Relaxed structures: URuB4

Films of URuB4 with (010) faces were cut to different thicknesses. Each has the bulk's composition, and bare surfaces. Indices refer to the conventional cell of the ordered crystal (Cmmm). The in-plane lattice was held at the bulk's, and all atoms relaxed.

The (010) surface of URuB4 (Cmmm), 4.7 Å film, relaxed in r2SCAN+rVV10:
12
Lattice="7.2793 0 0 0 3.508 0 0 0 16.7338" pbc="T T F"
U 0 0 6.613
B 1.943 1.754 6.937
B 5.337 1.754 6.937
B 3.64 1.754 7.422
Ru 2.275 0 8.367
Ru 5.004 0 8.367
B 0.87 1.754 8.367
B 6.41 1.754 8.367
B 3.64 1.754 9.311
B 1.943 1.754 9.797
B 5.337 1.754 9.797
U 0 0 10.12

The (010) surface of URuB4 (Cmmm), 9.3 Å film, relaxed in r2SCAN+rVV10:
24
Lattice="7.2793 0 0 0 3.508 0 0 0 21.4022" pbc="T T F"
U 0 0 6.618
B 1.914 1.754 6.955
B 5.365 1.754 6.955
B 3.64 1.754 7.373
Ru 2.279 0 8.335
Ru 5.001 0 8.335
B 0.871 1.754 8.419
B 6.408 1.754 8.419
B 3.64 1.754 9.184
B 2.013 1.754 9.861
B 5.266 1.754 9.861
U 0 0 10.223
U 3.64 0 11.179
B 1.627 1.754 11.541
B 5.653 1.754 11.541
B 0 1.754 12.218
B 2.769 1.754 12.983
B 4.511 1.754 12.983
Ru 1.361 0 13.067
Ru 5.918 0 13.067
B 0 1.754 14.029
B 1.726 1.754 14.447
B 5.554 1.754 14.447
U 3.64 0 14.784

The (010) surface of URuB4 (Cmmm), 14.0 Å film, relaxed in r2SCAN+rVV10:
36
Lattice="7.2793 0 0 0 3.508 0 0 0 26.0706" pbc="T T F"
U 0 0 6.61
B 1.915 1.754 6.951
B 5.364 1.754 6.951
B 3.64 1.754 7.366
Ru 2.278 0 8.339
Ru 5.001 0 8.339
B 0.871 1.754 8.412
B 6.408 1.754 8.412
B 3.64 1.754 9.176
B 2.019 1.754 9.859
B 5.261 1.754 9.859
U 0 0 10.217
U 3.64 0 11.168
B 1.647 1.754 11.545
B 5.632 1.754 11.545
B 0 1.754 12.163
Ru 1.351 0 13.035
Ru 5.928 0 13.035
B 2.766 1.754 13.035
B 4.513 1.754 13.035
B 0 1.754 13.908
B 1.647 1.754 14.526
B 5.632 1.754 14.526
U 3.64 0 14.903
U 0 0 15.854
B 2.019 1.754 16.212
B 5.261 1.754 16.212
B 3.64 1.754 16.895
Ru 2.278 0 17.732
Ru 5.001 0 17.732
B 0.871 1.754 17.658
B 6.408 1.754 17.658
B 3.64 1.754 18.704
B 1.915 1.754 19.12
B 5.364 1.754 19.12
U 0 0 19.461
